Crystal record: Ni3FeS4 (I-42m)

This crystal was modelled from Cu3FeS4 (I-42m) by replacing Cu by Ni.

How was it computed?
Our DFT code relaxed the cell in PBEsol, with our DFT code's soft PAW datasets, plane waves to 420 eV, Gaussian smearing of 0.1 eV. That geometry also served for the hybrid HSE06 (our DFT code). A copy was also relaxed with the machine-learned potential MACE-MPA-0 and r2SCAN (VASP).

Computing times, on virtual CPUs of a shared AMD EPYC server
Method | k-points | One run
PBEsol (our DFT code) | 9×9×9 | 50 s on 1 CPU
TM (VASP) | 9×9×9 | not given
r2SCAN (VASP) | 9×9×9 | not given
HISS (our DFT code) | 5×5×5 | 95 s on 2 CPUs
HSE06 (our DFT code) | 7×7×7 | 90 s on 6 CPUs
MACE-MPA-0 | n/a | under 1 s on 1 CPU
PBEsol+DMFT (w2dynamics) | 8×8×8 | not given
One run is the wall time to compute the 8-atom cell from scratch, at fixed geometry with those k-points, plus any analysis of its bands, orbitals and charges, which differs between methods. DMFT's k-points and times are for primitive cells, which can have fewer atoms, and one run covers its bands and all the iterations of its loop.

A machine-learned potential finds that this structure, once disturbed, distorts and gains at least 17 meV per atom. The properties listed below are for a state with no moment on Fe or Ni. The formation energy's elemental references include the S8 molecule. HSE06 tends to make a metal's bands too wide and its moments too large, so a GGA is often nearer to measurement. The density of states is a broadened average over interpolated bands, and can be 20% or more from the value at the Fermi level itself.

What does the calculation predict?
Formation energy (eV/atom): PBEsol gives −0.429, MACE-MPA-0 gives −0.344, r2SCAN gives −0.385
Volume per atom (Å³): PBEsol gives 15.14, MACE-MPA-0 gives 16.01, r2SCAN gives 15.48
Density of states at E_F (states/eV per atom): PBEsol gives 0.91, HSE06 gives 0.63, r2SCAN gives 0.91
Highest phonon at Γ (cm⁻¹): PBEsol gives 435, MACE-MPA-0 gives 309

It has no band gap in PBEsol, and the states at the Fermi level are mainly Ni d, S p and Fe d. It has none in HSE06 either. Dynamical mean-field theory (PBEsol+DMFT in w2dynamics; U = 6.6 eV and J = 0.82 eV on Fe d; U = 8.5 eV and J = 0.93 eV on Ni d; a static U of 3 eV on S p) describes the paramagnet at 600 K. Such results depend on U and J, and some true Mott insulators stay metals. The paramagnet is a Fermi liquid. It has a mass enhancement of 1.5 and no large unscreened d moment.

What is known of its stability?
At 0 K, PBEsol finds it unstable, with imaginary vibration at the zone centre (down to 43i cm⁻¹).

Where are the atoms?
Tetragonal, I-42m (No. 121), with a = 4.934 Å, c = 9.950 Å
S 8i (0.256, 0.256, 0.123)
Fe 2b (0, 0, 1/2)
Ni 2a (0, 0, 0), 4d (0, 1/2, 1/4)